Relaxed structures: InVO4

In InVO4, one V atom in 4 was replaced by Nb or W. All runs used one cell of 24 atoms, in which the atoms and the lattice relaxed.

Nb substituting for V in InVO4 (P2/c), 1 in 4, relaxed in r2SCAN:
24
Lattice="-4.5783 0 -5.022 4.9665 0 -4.9576 4.7724 -5.681 0.0322" pbc="T T T"
In 0.34 -1.075 -8.732
V 2.697 -3.874 -8.648
O 3.88 -4.979 -7.99
O 3.671 -2.277 -7.68
O 1.682 -3.429 -7.214
O 1.494 -0.716 -6.938
In 5.043 -4.568 -6.202
V 2.629 -1.807 -6.221
O 3.764 -0.716 -5.504
O -0.875 -0.637 -5.522
O -1.167 -3.401 -5.194
O 3.576 -3.429 -5.228
O 1.586 -2.277 -4.762
O 6.29 -2.316 -4.647
O 1.378 -4.979 -4.452
O 6.176 -4.95 -4.389
V 2.56 -3.874 -3.794
In 0.146 -1.147 -3.742
O 3.66 -4.95 -3.031
O 3.546 -2.316 -2.773
O 1.458 -3.401 -2.291
O 1.167 -0.637 -1.962
In 4.792 -4.568 -1.218
Nb 2.435 -1.844 -1.231

Nb substituting for V in InVO4 (P2/c), 1 in 4, relaxed in PBEsol:
24
Lattice="-4.5756 0 -5.0126 4.959 0 -4.9443 4.7673 -5.6807 0.0342" pbc="T T T"
In 0.336 -1.075 -8.712
V 2.693 -3.868 -8.627
O 3.874 -4.98 -7.975
O 3.66 -2.283 -7.672
O 1.683 -3.421 -7.187
O 1.486 -0.719 -6.916
In 5.035 -4.568 -6.186
V 2.623 -1.815 -6.206
O 3.761 -0.719 -5.496
O -0.877 -0.637 -5.516
O -1.171 -3.397 -5.188
O 3.564 -3.421 -5.225
O 1.587 -2.283 -4.74
O 6.286 -2.323 -4.629
O 1.372 -4.98 -4.437
O 6.164 -4.948 -4.372
V 2.553 -3.868 -3.785
In 0.144 -1.143 -3.734
O 3.659 -4.948 -3.028
O 3.536 -2.323 -2.77
O 1.459 -3.397 -2.28
O 1.165 -0.637 -1.952
In 4.787 -4.568 -1.213
Nb 2.432 -1.848 -1.228

W substituting for V in InVO4 (P2/c), 1 in 4, spin-polarized, relaxed in r2SCAN:
24
Lattice="-4.538 0 -5.0169 4.9616 0 -4.988 4.7498 -5.6776 0.0145" pbc="T T T"
In 0.371 -1.036 -8.754
V 2.725 -3.852 -8.636
O 3.914 -4.965 -8.008
O 3.685 -2.27 -7.741
O 1.676 -3.417 -7.23
O 1.471 -0.696 -6.945
In 5.07 -4.586 -6.218
V 2.64 -1.819 -6.246
O -0.93 -0.699 -5.561
O 3.808 -0.696 -5.547
O 3.603 -3.417 -5.261
O -1.165 -3.386 -5.239
O 1.594 -2.27 -4.75
O 6.279 -2.291 -4.731
O 1.365 -4.965 -4.484
O 6.135 -4.963 -4.393
V 2.555 -3.852 -3.855
In 0.159 -1.106 -3.752
O 3.682 -4.963 -3.081
O 3.538 -2.291 -2.744
O 1.483 -3.386 -2.264
O 1.248 -0.699 -1.943
In 4.748 -4.586 -1.257
W 2.428 -1.921 -1.243

W substituting for V in InVO4 (P2/c), 1 in 4, spin-polarized, relaxed in PBEsol:
24
Lattice="-4.5364 0 -5.0148 4.9568 0 -4.9831 4.7466 -5.673 0.0158" pbc="T T T"
In 0.368 -1.035 -8.748
V 2.722 -3.843 -8.635
O 3.911 -4.959 -8.007
O 3.673 -2.27 -7.742
O 1.684 -3.407 -7.216
O 1.47 -0.705 -6.934
In 5.056 -4.58 -6.212
V 2.636 -1.825 -6.241
O -0.925 -0.697 -5.564
O 3.803 -0.705 -5.548
O 3.588 -3.407 -5.266
O -1.168 -3.385 -5.236
O 1.599 -2.27 -4.74
O 6.279 -2.296 -4.715
O 1.361 -4.959 -4.475
O 6.125 -4.952 -4.385
V 2.55 -3.843 -3.847
In 0.158 -1.104 -3.749
O 3.684 -4.952 -3.082
O 3.529 -2.296 -2.751
O 1.483 -3.385 -2.262
O 1.24 -0.697 -1.934
In 4.752 -4.58 -1.255
W 2.426 -1.925 -1.242
